Relaxed structures: SrCaRu2O6

Biaxial strain was applied to SrCaRu2O6 in the (100) plane. Positive strain is tensile. The atoms and the rest of the lattice relaxed, so that the only stress is the imposed one.

SrCaRu2O6 (I-42m), -1.5% biaxial strain in the (100) plane, spin-polarized, relaxed in PBE (VASP):
{"group": "I222", "cell": {"a": 5.412, "b": 5.581, "c": 7.883}, "sites": [["Ca", "2a", 0, 0, 0], ["O", "2b", 0, 0.5, 0.5], ["O", "2d", 0, 0.5, 0], ["O", "8k", 0.1897, 0.193, 0.7618], ["Ru", "4j", 0, 0.5, 0.25], ["Sr", "2c", 0, 0, 0.5]]}

SrCaRu2O6 (I-42m), +1.5% biaxial strain in the (100) plane, spin-polarized, relaxed in PBE (VASP):
{"group": "I222", "cell": {"a": 5.414, "b": 5.577, "c": 8.123}, "sites": [["Ca", "2a", 0, 0, 0], ["O", "2b", 0, 0.5, 0.5], ["O", "2d", 0, 0.5, 0], ["O", "8k", 0.1881, 0.1913, 0.2382], ["Ru", "4j", 0, 0.5, 0.25], ["Sr", "2c", 0, 0, 0.5]]}

SrCaRu2O6 (I-42m), +3% biaxial strain in the (100) plane, spin-polarized, relaxed in PBE (VASP):
{"group": "I222", "cell": {"a": 5.338, "b": 5.659, "c": 8.243}, "sites": [["Ca", "2a", 0, 0, 0], ["O", "2b", 0, 0.5, 0.5], ["O", "2d", 0, 0.5, 0], ["O", "8k", 0.186, 0.1921, 0.2382], ["Ru", "4j", 0, 0.5, 0.2501], ["Sr", "2c", 0, 0, 0.5]]}

SrCaRu2O6 (I-42m), +3% biaxial strain in the (100) plane, other dimensions held, spin-polarized, relaxed in PBE (VASP):
{"group": "I222", "cell": {"a": 5.494, "b": 5.659, "c": 8.243}, "sites": [["Ca", "2a", 0, 0, 0], ["O", "2b", 0, 0.5, 0.5], ["O", "2d", 0, 0.5, 0], ["O", "8k", 0.1905, 0.1934, 0.2383], ["Ru", "4j", 0, 0.5, 0.25], ["Sr", "2c", 0, 0, 0.5]]}
